Crystal record: HgPb2SnS4 (Cmmm)

This crystal was modelled from MgPb2SnS4 (Cmmm; itself made from PbS by substitution) by replacing Mg by Hg.

How was it computed?
VASP relaxed the cell in r2SCAN, with PBE PAW potentials (S, Sn_d, Hg, Pb_d), a 450 eV cutoff, Gaussian smearing of 0.1 eV. A copy was also relaxed with PBEsol (VASP), the machine-learned potential SevenNet-0 and r2SCAN+rVV10 (VASP).

Computing times, on virtual CPUs of a shared AMD EPYC server
Method | k-points | One run
r2SCAN (VASP) | 6×6×10 | 3.9 min on 8 CPUs
PBEsol (VASP) | 6×6×10 | 3.7 min on 2 CPUs
r2SCAN+rVV10 (VASP) | 6×6×10 | 3.8 min on 16 CPUs
SCAN+rVV10 (VASP) | 6×6×10 | 3 min on 12 CPUs
HSE06 (VASP) | 4×4×6 | 42 min on 16 CPUs
SevenNet-0 | n/a | under 1 s on 1 CPU
One run is the wall time to compute the 8-atom cell from scratch, at fixed geometry with those k-points, plus any analysis of its bands, orbitals and charges, which differs between methods.

A machine-learned potential finds that this structure, once disturbed, distorts and gains at least 49 meV per atom. The formation energy's elemental references include the S8 molecule. Optical values are for the mean permittivity over polarisations, from direct transitions, broadened by 0.1 eV or more, and lack excitons, local fields and phonons. They have a k-mesh of their own (10×10×14), which can leave them a few per cent off. Free electrons have Gaussian fillings of 0.2 eV here, and an assumed damping of 0.1 eV. In tests on known metals, the reflectance of orange or red light was typically 5 points off, but up to 30 in coloured ones such as copper and gold. In tests on known crystals, the index and extinction at 193 nm were typically 0.1 off, and at times 0.6. The density of states is a broadened average over interpolated bands, and can be 20% or more from the value at the Fermi level itself.

Where are the atoms?
{"space_group": "Cmmm (No. 65)", "abc_angstrom": [8.184, 11.731, 4.13], "angles": [90, 90, 90], "sites": [["Hg", "2d", 0, 0, 0.5], ["S", "4g", 0.2477, 0, 0], ["S", "4j", 0, 0.2544, 0.5], ["Sn", "2c", 0, 0.5, 0.5], ["Pb", "4e", 0.25, 0.25, 0]]}

What does the calculation predict?
Property | r2SCAN | PBEsol | SevenNet-0 | r2SCAN+rVV10
Formation energy (eV/atom) | −0.427 | −0.379 | −0.337 | −0.506
Volume per atom (Å³) | 24.78 | 23.89 | 25.46 | 24.29
Reflectance at 589 nm (%) | 35.3 | 44.3 | n/a | n/a
Refractive index at 589 nm | 3.72 | 4.41 | n/a | n/a
Extinction coefficient at 193 nm | 1.84 | 1.67 | n/a | n/a
Density of states at E_F (states/eV per atom) | 0.15 | 0.19 | n/a | 0.15

It has no band gap in r2SCAN.

What is known of its stability?
At 0 K, SevenNet-0 finds it unstable, with imaginary vibration at the zone centre (down to 112i cm⁻¹).